Relaxed structures: MgAu5As

In MgAu5As, one Au atom in 20 (10-fold site) was replaced by Ni, Zn or Ag. All runs used one cell of 28 atoms, in which the atoms and the lattice relaxed.

MgAu5As (P4/mmm), relaxed in PBEsol:
{"group": "P4/mmm", "cell": {"a": 4.056, "c": 7.721}, "sites": [["As", "1d", 0.5, 0.5, 0.5], ["Au", "1c", 0.5, 0.5, 0], ["Au", "4i", 0, 0.5, 0.2638], ["Mg", "1a", 0, 0, 0]]}

Ni substituting for Au (10-fold site) in MgAu5As (P4/mmm), 1 in 20, relaxed in r2SCAN:
28
Lattice="8.1247 0 0 0 -8.2787 0 -4.0623 -4.1394 -7.619" pbc="T T T"
Mg 0 -12.38 -7.556
Au -2.08 -10.348 -7.567
Au 2.08 -10.348 -7.567
Mg 0 -8.317 -7.556
Au -2.026 -6.209 -7.615
Au 2.026 -6.209 -7.615
Ni 4.062 -10.348 -5.715
Au -2.107 -8.28 -5.614
Au 2.107 -8.28 -5.614
Au 0 -6.209 -5.571
Au 4.062 -6.209 -5.588
Au -2.107 -4.138 -5.614
Au 2.107 -4.138 -5.614
Au 0 -10.348 -5.412
As 2.388 -10.348 -4.046
As 5.737 -10.348 -4.046
As 2.02 -6.209 -3.74
As 6.105 -6.209 -3.74
Au 0 -2.07 -2.097
Au 2.03 -8.306 -2.031
Au 6.094 -8.306 -2.031
Au 0 -6.209 -1.974
Au 2.03 -4.112 -2.031
Au 6.094 -4.112 -2.031
Au 4.062 -6.209 -1.923
Au 4.062 -2.07 -1.945
Mg 0 -4.121 -0.025
Mg 0 -0.018 -0.025

Ni substituting for Au (10-fold site) in MgAu5As (P4/mmm), 1 in 20, relaxed in PBEsol:
28
Lattice="8.0512 0 0 0 -8.2154 0 -4.0256 -4.1077 -7.5367" pbc="T T T"
Mg 0 -12.266 -7.48
Au -2.031 -10.269 -7.481
Au 2.031 -10.269 -7.481
Mg 0 -8.273 -7.48
Ni 4.026 -10.269 -5.657
Au 0 -6.162 -5.583
Au -2.086 -8.227 -5.53
Au 2.086 -8.227 -5.53
Au 4.026 -6.162 -5.474
Au -2.086 -4.096 -5.53
Au 2.086 -4.096 -5.53
Au 0 -10.269 -5.311
As 2.379 -10.269 -3.939
As 5.672 -10.269 -3.939
As -1.944 -6.162 -3.737
As 1.944 -6.162 -3.737
Au 0 -2.054 -2.2
Au 2.013 -8.236 -2.024
Au 6.038 -8.236 -2.024
Au 4.026 -6.162 -1.979
Au 2.013 -4.087 -2.024
Au 6.038 -4.087 -2.024
Au 0 -6.162 -1.917
Au 4.026 -2.054 -1.862
Mg 0 -4.088 -0.02
Au 1.962 -2.054 -0.002
Au 6.089 -2.054 -0.002
Mg 0 -0.02 -0.02

Zn substituting for Au (10-fold site) in MgAu5As (P4/mmm), 1 in 20, relaxed in r2SCAN:
28
Lattice="8.0937 0 0 0 -8.2151 0 -4.0468 -4.1075 -7.7753" pbc="T T T"
Au -1.996 -6.161 -7.765
Au 1.996 -6.161 -7.765
Mg 0 -12.296 -7.744
Au -2.103 -10.269 -7.742
Au 2.103 -10.269 -7.742
Mg 0 -8.241 -7.744
Au 0 -10.269 -5.741
Zn 4.047 -10.269 -5.69
Au -2.126 -8.254 -5.724
Au 2.126 -8.254 -5.724
Au 0 -6.161 -5.727
Au 4.047 -6.161 -5.724
Au -2.126 -4.068 -5.724
Au 2.126 -4.068 -5.724
As 2.044 -10.269 -3.905
As 6.05 -10.269 -3.905
As -1.987 -6.161 -3.909
As 1.987 -6.161 -3.909
Au 0 -6.161 -2.053
Au 0 -2.054 -2.081
Au 2.043 -8.206 -2.042
Au 6.051 -8.206 -2.042
Au 4.047 -6.161 -2.026
Au 2.043 -4.117 -2.042
Au 6.051 -4.117 -2.042
Au 4.047 -2.054 -2.044
Mg 0 -4.049 -0.064
Mg 0 -0.058 -0.064

Zn substituting for Au (10-fold site) in MgAu5As (P4/mmm), 1 in 20, relaxed in PBEsol:
28
Lattice="8.0171 0 0 0 -8.1231 0 -4.0086 -4.0615 -7.7532" pbc="T T T"
Mg 0 -12.161 -7.725
Au -2.073 -10.154 -7.724
Au 2.073 -10.154 -7.724
Mg 0 -8.147 -7.725
Au -1.985 -6.092 -7.743
Au 1.985 -6.092 -7.743
Au 0 -10.154 -5.717
Zn 4.009 -10.154 -5.692
Au -2.09 -8.16 -5.701
Au 2.09 -8.16 -5.701
Au 0 -6.092 -5.713
Au 4.009 -6.092 -5.699
Au -2.09 -4.024 -5.701
Au 2.09 -4.024 -5.701
As 2.014 -10.154 -3.883
As 6.003 -10.154 -3.883
As -1.969 -6.092 -3.896
As 1.969 -6.092 -3.896
Au 0 -2.031 -2.082
Au 2.022 -8.115 -2.042
Au 5.995 -8.115 -2.042
Au 0 -6.092 -2.048
Au 4.009 -6.092 -2.033
Au 2.022 -4.07 -2.042
Au 5.995 -4.07 -2.042
Au 4.009 -2.031 -2.043
Mg 0 -4.009 -0.056
Mg 0 -0.052 -0.056

Ag substituting for Au (10-fold site) in MgAu5As (P4/mmm), 1 in 20, relaxed in r2SCAN:
28
Lattice="8.2905 0 0 0 -8.2305 0 -4.1452 -4.1153 -7.6222" pbc="T T T"
Au -2.104 -10.288 -7.606
Au 2.104 -10.288 -7.606
Mg 4.145 -8.212 -7.6
Mg 4.145 -4.133 -7.6
Au 0 -10.288 -5.693
Au 0 -6.173 -5.678
Au -2.098 -8.242 -5.616
Au 2.098 -8.242 -5.616
Au -2.098 -4.104 -5.616
Au 2.098 -4.104 -5.616
Au 4.145 -6.173 -5.535
Ag 4.145 -10.288 -5.436
As -1.97 -6.173 -3.831
As 1.97 -6.173 -3.831
As -1.935 -2.058 -3.784
As 1.935 -2.058 -3.784
Au 4.145 -6.173 -2.082
Au 4.145 -2.058 -2.145
Au 2.088 -8.218 -2.01
Au 6.203 -8.218 -2.01
Au 2.088 -4.127 -2.01
Au 6.203 -4.127 -2.01
Au 0 -6.173 -1.95
Au 0 -2.058 -1.937
Mg 4.145 -8.229 -0.045
Mg 4.145 -4.117 -0.045
Au 2.09 -2.058 -0.009
Au 6.2 -2.058 -0.009

Ag substituting for Au (10-fold site) in MgAu5As (P4/mmm), 1 in 20, relaxed in PBEsol:
28
Lattice="8.1811 0 0 0 -8.1287 0 -4.0905 -4.0643 -7.6288" pbc="T T T"
Au -2.071 -10.161 -7.617
Au 2.071 -10.161 -7.617
Mg 4.091 -8.116 -7.595
Mg 4.091 -4.077 -7.595
Au 0 -10.161 -5.7
Au 0 -6.097 -5.675
Au -2.061 -8.136 -5.612
Au 2.061 -8.136 -5.612
Au -2.061 -4.057 -5.612
Au 2.061 -4.057 -5.612
Ag 4.091 -10.161 -5.456
Au 4.091 -6.097 -5.529
As -1.946 -6.097 -3.823
As 1.946 -6.097 -3.823
As -1.907 -2.032 -3.803
As 1.907 -2.032 -3.803
Au 4.091 -6.097 -2.096
Au 4.091 -2.032 -2.149
Au 2.053 -8.122 -2.017
Au 6.128 -8.122 -2.017
Au 0 -6.097 -1.954
Au 2.053 -4.071 -2.017
Au 6.128 -4.071 -2.017
Au 0 -2.032 -1.943
Mg 4.091 -8.13 -0.049
Mg 4.091 -4.063 -0.049
Au 2.059 -2.032 -0.006
Au 6.122 -2.032 -0.006
